NbZr2Zn3 (P4/mmm)

This crystal was built from HfZr2Zn3 (P4/mmm) by replacing Hf by Nb.

Method
The DFT code relaxed the cell in r2SCAN, with the DFT code's soft PAW datasets, plane waves to 500 eV, Gaussian smearing of 0.1 eV. A copy was also relaxed with the hybrid HISS.

Computing times, on virtual CPUs of a shared AMD EPYC server
Method | k-points | One run
r2SCAN | 12×12×4 | 45 s on 1 CPU
r2SCAN+rVV10 | 12×12×4 | 27 s on 1 CPU
HISS | 10×10×3 | 33 s on 4 CPUs
PBEsol+DMFT (w2dynamics) | 12×12×4 | not given
One run is the wall time to compute the 6-atom cell from scratch, at fixed geometry with those k-points, plus any analysis of its bands, orbitals and charges, which differs between methods. DMFT's k-points and times are for primitive cells, which can have fewer atoms, and one run covers its bands and all the iterations of its loop.

A machine-learned potential finds that this structure, once disturbed, distorts and gains at least 44 meV per atom. The plasma energy is the unscreened one, from the bands' slopes on the Fermi surface, which was sampled on a fine grid of its own, and not on the k-mesh. It is not the plasmon's energy, which is shifted by transitions between bands. Among metals that have been measured, Drude fits to optical data mostly come within 10% of such values for simple and noble metals. They are up to about 40% lower for transition metals and their compounds, and lower still for strongly correlated ones. The mean over directions is a root mean square, and can be far from the value in any one direction: here the values in the basal plane and along c differ by a factor of up to 1.6. The product ρλ of resistivity and mean free path follows from the Fermi surface alone, which was sampled on a fine grid of its own, and not on the k-mesh. It assumes one mean free path λ for all electrons, and gives neither ρ nor λ by itself. The smaller it is, the less resistivity a thin film's or wire's surfaces add. As a guide to real films it is rough: among metals that have been measured, fits to resistivity against thickness match it for some, and are larger for most, at times tenfold. The mean over directions is a harmonic one, and can be far from the value in any one direction: here the values in the basal plane and along c differ by a factor of up to 2.1. HISS tends to make a metal's bands too wide and its moments too large, so a GGA is often nearer to measurement. HISS is a doubly range-separated hybrid on PBE, with exact exchange only at middle range.

Properties
Property | r2SCAN | HISS
Formation energy (eV/atom) | −0.194 | n/a
Volume per atom (Å³) | 17.54 | 17.56
Drude plasma energy (mean over directions), in eV | 2.92 | n/a
Resistivity times mean free path, ρλ (mean over directions), in 10⁻¹⁶ Ω m² | 19.2 | n/a

It has no band gap in r2SCAN, and the states at the Fermi level are mainly Zr d and Nb d. It has none in HISS either. PBEsol in a DFT program disagrees on the Drude plasma energy (mean over directions), giving 3.95 eV. Dynamical mean-field theory (PBEsol+DMFT in w2dynamics; U = 3 eV and J = 0.48 eV on Nb d) describes the paramagnet at 600 K. Such results depend on U and J. The paramagnet is a Fermi liquid. It has a mass enhancement of 1.1 and no large unscreened d moment.

Stability
At 0 K, PBEsol in a DFT program finds it unstable against strain, though HISS finds no imaginary vibration at the zone centre.

Structure
data_NbZr2Zn3
_symmetry_space_group_name_H-M 'P4/mmm'
_symmetry_Int_Tables_number 123
_cell_length_a 3.416
_cell_length_b 3.416
_cell_length_c 9.019
_cell_angle_alpha 90
_cell_angle_beta 90
_cell_angle_gamma 90
loop_
_atom_site_label
_atom_site_fract_x
_atom_site_fract_y
_atom_site_fract_z
Zn1 0.5 0.5 0.5
Zn2 0.5 0.5 0.1512
Zr1 0 0 0.3236
Nb1 0 0 0